Relaxed structures: Ba3MgNb2O9

One point defect at a time was put into Ba3MgNb2O9: O vacancy (next to 1 Mg and 1 Nb); O vacancy (next to 2 Nb); Ba vacancy (site 1 of 2). The perfect cell has 30 atoms. Its lattice was held, and the atoms relaxed.

Ba3MgNb2O9 (P-3m1), relaxed in r2SCAN (VASP):
{"group": "P-3m1", "cell": {"a": 5.782, "c": 7.096}, "sites": [["Ba", "1a", 0, 0, 0], ["Ba", "2d", "1/3", "2/3", 0.3331], ["Mg", "1b", 0, 0, 0.5], ["Nb", "2d", "1/3", "2/3", 0.821], ["O", "3e", 0, 0.5, 0], ["O", "6i", 0.1716, 0.3433, 0.6742]]}

Ba3MgNb2O9 (P-3m1), relaxed in PBEsol (VASP):
{"group": "P-3m1", "cell": {"a": 5.748, "c": 7.055}, "sites": [["Ba", "1a", 0, 0, 0], ["Ba", "2d", "1/3", "2/3", 0.6663], ["Mg", "1b", 0, 0, 0.5], ["Nb", "2d", "1/3", "2/3", 0.1784], ["O", "3e", 0, 0.5, 0], ["O", "6i", 0.1711, 0.3423, 0.3259]]}

A neutral O vacancy (next to 1 Mg and 1 Nb) in Ba3MgNb2O9 (P-3m1), 30-atom cell, spin-polarized, relaxed in r2SCAN (VASP):
29
Lattice="5.7822 0 0 -2.8911 5.0075 0 0 0 14.1914" pbc="T T T"
O -1.416 2.49 -0.001
O 1.475 2.487 0.035
O 0.027 4.989 -0.001
Nb 0.027 3.323 1.255
O -0.007 1.708 2.347
Ba 2.896 1.666 2.335
O -1.388 4.14 2.283
O 1.409 4.159 2.347
Mg -2.783 4.945 3.448
O 1.525 0.828 4.739
O 2.936 3.272 4.739
Ba -0.023 3.351 4.721
Nb 2.786 1.73 5.91
O -1.445 2.504 7.06
O 1.445 2.504 7.13
O 0 5.007 7.06
Ba 5.751 0.018 7.165
Nb -0.039 3.361 8.361
O -0.04 1.733 9.413
O -1.451 4.176 9.407
O 1.371 4.176 9.413
Ba 2.87 1.681 9.504
Mg 5.766 0.01 10.65
Ba -0.001 3.339 11.816
O 1.486 0.862 11.89
O 4.299 0.856 11.877
O 2.888 3.29 11.89
Nb 2.905 1.661 12.93
Ba -2.876 4.999 14.17

A neutral O vacancy (next to 1 Mg and 1 Nb) in Ba3MgNb2O9 (P-3m1), 30-atom cell, spin-polarized, relaxed in PBEsol (VASP) (doubtful):
29
Lattice="5.7476 0 0 -2.8738 4.9776 0 0 0 14.1098" pbc="T T T"
O -1.422 2.482 0
O 1.452 2.48 0.022
O 0.013 4.968 0
Nb 0.011 3.312 1.25
O -0.01 1.7 2.327
Ba 2.866 1.663 2.315
O -1.397 4.125 2.277
O 1.396 4.136 2.327
Mg -2.804 4.937 3.454
O 1.539 0.821 4.706
O 2.932 3.234 4.706
Ba -0.021 3.33 4.693
Nb 2.783 1.712 5.863
O -1.407 2.481 7.008
O 0.022 4.956 7.008
Ba 5.717 0.017 7.132
O 1.491 2.457 7.136
Nb -0.035 3.339 8.306
O -0.043 1.716 9.359
O -1.437 4.148 9.352
O 1.366 4.157 9.359
Ba 2.857 1.669 9.452
Mg 5.729 0.011 10.59
Ba -0.005 3.321 11.745
O 1.47 0.855 11.815
O 4.273 0.851 11.815
O 2.868 3.277 11.815
Nb 2.878 1.657 12.858
Ba -2.871 4.976 14.091

A neutral O vacancy (next to 2 Nb) in Ba3MgNb2O9 (P-3m1), 30-atom cell, spin-polarized, relaxed in r2SCAN (VASP):
{"group": "C2/m", "cell": {"a": 10.015, "b": 5.782, "c": 14.191, "beta": 90.0}, "sites": [["Ba", "2a", 0, 0, 0], ["Ba", "2c", 0, 0, 0.5], ["Ba", "4i", 0.1657, 0.5, 0.1652], ["Ba", "4i", 0.1673, 0.5, 0.666], ["Mg", "4i", 0.0012, 0, 0.7503], ["Nb", "4i", 0.1663, 0.5, 0.4101], ["Nb", "4i", 0.1713, 0.5, 0.9084], ["O", "2d", 0, 0.5, 0.5], ["O", "4e", 0.25, 0.25, 0], ["O", "4f", 0.25, 0.25, 0.5], ["O", "4i", 0.1646, 0, 0.1625], ["O", "4i", 0.1721, 0, 0.6637], ["O", "8j", 0.0841, 0.2606, 0.8387], ["O", "8j", 0.0852, 0.2573, 0.3373]]}

A neutral O vacancy (next to 2 Nb) in Ba3MgNb2O9 (P-3m1), 30-atom cell, spin-polarized, relaxed in PBEsol (VASP):
{"group": "C2/m", "cell": {"a": 9.955, "b": 5.748, "c": 14.11, "beta": 90.0}, "sites": [["Ba", "2a", 0, 0, 0], ["Ba", "2c", 0, 0, 0.5], ["Ba", "4i", 0.1655, 0.5, 0.1682], ["Ba", "4i", 0.1672, 0.5, 0.665], ["Mg", "4i", 0.0015, 0, 0.7493], ["Nb", "4i", 0.1661, 0.5, 0.4111], ["Nb", "4i", 0.1726, 0.5, 0.9085], ["O", "2d", 0, 0.5, 0.5], ["O", "4e", 0.25, 0.25, 0], ["O", "4f", 0.25, 0.25, 0.5], ["O", "4i", 0.1654, 0, 0.163], ["O", "4i", 0.1719, 0, 0.6646], ["O", "8j", 0.0824, 0.26, 0.8401], ["O", "8j", 0.0846, 0.2561, 0.3369]]}

A neutral Ba vacancy (site 1 of 2) in Ba3MgNb2O9 (P-3m1), 30-atom cell, spin-polarized, relaxed in r2SCAN (VASP):
{"group": "P-3m1", "cell": {"a": 5.782, "c": 14.191}, "sites": [["Ba", "1b", 0, 0, 0.5], ["Ba", "2d", "1/3", "2/3", 0.3352], ["Ba", "2d", "1/3", "2/3", 0.8373], ["Mg", "2c", 0, 0, 0.2454], ["Nb", "2d", "1/3", "2/3", 0.091], ["Nb", "2d", "1/3", "2/3", 0.5908], ["O", "3e", 0, 0.5, 0], ["O", "3f", 0, 0.5, 0.5], ["O", "6i", 0.1715, 0.3431, 0.6635], ["O", "6i", 0.1747, 0.3494, 0.1652]]}

A neutral Ba vacancy (site 1 of 2) in Ba3MgNb2O9 (P-3m1), 30-atom cell, spin-polarized, relaxed in PBEsol (VASP):
{"group": "P-3m1", "cell": {"a": 5.748, "c": 14.11}, "sites": [["Ba", "1b", 0, 0, 0.5], ["Ba", "2d", "1/3", "2/3", 0.3327], ["Ba", "2d", "1/3", "2/3", 0.8378], ["Mg", "2c", 0, 0, 0.2453], ["Nb", "2d", "1/3", "2/3", 0.086], ["Nb", "2d", "1/3", "2/3", 0.5903], ["O", "3e", 0, 0.5, 0], ["O", "3f", 0, 0.5, 0.5], ["O", "6i", 0.1709, 0.3417, 0.6633], ["O", "6i", 0.1753, 0.3507, 0.1656]]}
